Relaxed structures: Ga4TeSe3

Biaxial strain was applied to Ga4TeSe3 in the (0001) plane. Positive strain is tensile. The atoms and the rest of the lattice relaxed, so that the only stress is the imposed one.

Ga4TeSe3 (P3m1), relaxed in PBE+D3 (CP2K):
{"group": "P3m1", "cell": {"a": 3.887, "c": 16.381}, "sites": [["Ga", "1a", 0, 0, 0.4213], ["Ga", "1a", 0, 0, 0.5704], ["Ga", "1b", "1/3", "2/3", 0.0822], ["Ga", "1b", "1/3", "2/3", 0.9332], ["Se", "1a", 0, 0, 0.1515], ["Se", "1c", "2/3", "1/3", 0.3524], ["Se", "1c", "2/3", "1/3", 0.6396], ["Te", "1a", 0, 0, 0.8494]]}

Ga4TeSe3 (P3m1), -0.5% biaxial strain in the (0001) plane, relaxed in PBE+D3(BJ) (GPAW):
{"group": "P3m1", "cell": {"a": 3.841, "c": 16.092}, "sites": [["Ga", "1a", 0, 0, 0.4193], ["Ga", "1a", 0, 0, 0.5718], ["Ga", "1b", "1/3", "2/3", 0.0839], ["Ga", "1b", "1/3", "2/3", 0.932], ["Se", "1a", 0, 0, 0.1557], ["Se", "1c", "2/3", "1/3", 0.3478], ["Se", "1c", "2/3", "1/3", 0.6438], ["Te", "1a", 0, 0, 0.8457]]}

Ga4TeSe3 (P3m1), -0.5% biaxial strain in the (0001) plane, relaxed in PBE+D3 (CP2K):
{"group": "P3m1", "cell": {"a": 3.868, "c": 16.351}, "sites": [["Ga", "1a", 0, 0, 0.419], ["Ga", "1a", 0, 0, 0.5693], ["Ga", "1b", "1/3", "2/3", 0.0838], ["Ga", "1b", "1/3", "2/3", 0.935], ["Se", "1a", 0, 0, 0.1535], ["Se", "1c", "2/3", "1/3", 0.3497], ["Se", "1c", "2/3", "1/3", 0.6392], ["Te", "1a", 0, 0, 0.8504]]}

Ga4TeSe3 (P3m1), +0.5% biaxial strain in the (0001) plane, relaxed in PBE+D3(BJ) (GPAW):
{"group": "P3m1", "cell": {"a": 3.88, "c": 15.982}, "sites": [["Ga", "1a", 0, 0, 0.4187], ["Ga", "1a", 0, 0, 0.5723], ["Ga", "1b", "1/3", "2/3", 0.0845], ["Ga", "1b", "1/3", "2/3", 0.9315], ["Se", "1a", 0, 0, 0.1557], ["Se", "1c", "2/3", "1/3", 0.3478], ["Se", "1c", "2/3", "1/3", 0.6436], ["Te", "1a", 0, 0, 0.8459]]}

Ga4TeSe3 (P3m1), +1% biaxial strain in the (0001) plane, relaxed in PBE+D3(BJ) (GPAW):
{"group": "P3m1", "cell": {"a": 3.899, "c": 15.925}, "sites": [["Ga", "1a", 0, 0, 0.4183], ["Ga", "1a", 0, 0, 0.5725], ["Ga", "1b", "1/3", "2/3", 0.0849], ["Ga", "1b", "1/3", "2/3", 0.9313], ["Se", "1a", 0, 0, 0.1557], ["Se", "1c", "2/3", "1/3", 0.3478], ["Se", "1c", "2/3", "1/3", 0.6435], ["Te", "1a", 0, 0, 0.8459]]}

Ga4TeSe3 (P3m1), +1% biaxial strain in the (0001) plane, other dimensions held, relaxed in PBE+D3(BJ) (GPAW):
{"group": "P3m1", "cell": {"a": 3.899, "c": 16.035}, "sites": [["Ga", "1a", 0, 0, 0.4188], ["Ga", "1a", 0, 0, 0.5722], ["Ga", "1b", "1/3", "2/3", 0.0844], ["Ga", "1b", "1/3", "2/3", 0.9316], ["Se", "1a", 0, 0, 0.1549], ["Se", "1c", "2/3", "1/3", 0.3487], ["Se", "1c", "2/3", "1/3", 0.6428], ["Te", "1a", 0, 0, 0.8467]]}

Ga4TeSe3 (P3m1), +1% biaxial strain in the (0001) plane, other dimensions held, relaxed in PBE+D3 (CP2K):
{"group": "P3m1", "cell": {"a": 3.926, "c": 16.385}, "sites": [["Ga", "1a", 0, 0, 0.4189], ["Ga", "1a", 0, 0, 0.5694], ["Ga", "1b", "1/3", "2/3", 0.0838], ["Ga", "1b", "1/3", "2/3", 0.9349], ["Se", "1a", 0, 0, 0.152], ["Se", "1c", "2/3", "1/3", 0.3512], ["Se", "1c", "2/3", "1/3", 0.6377], ["Te", "1a", 0, 0, 0.8521]]}
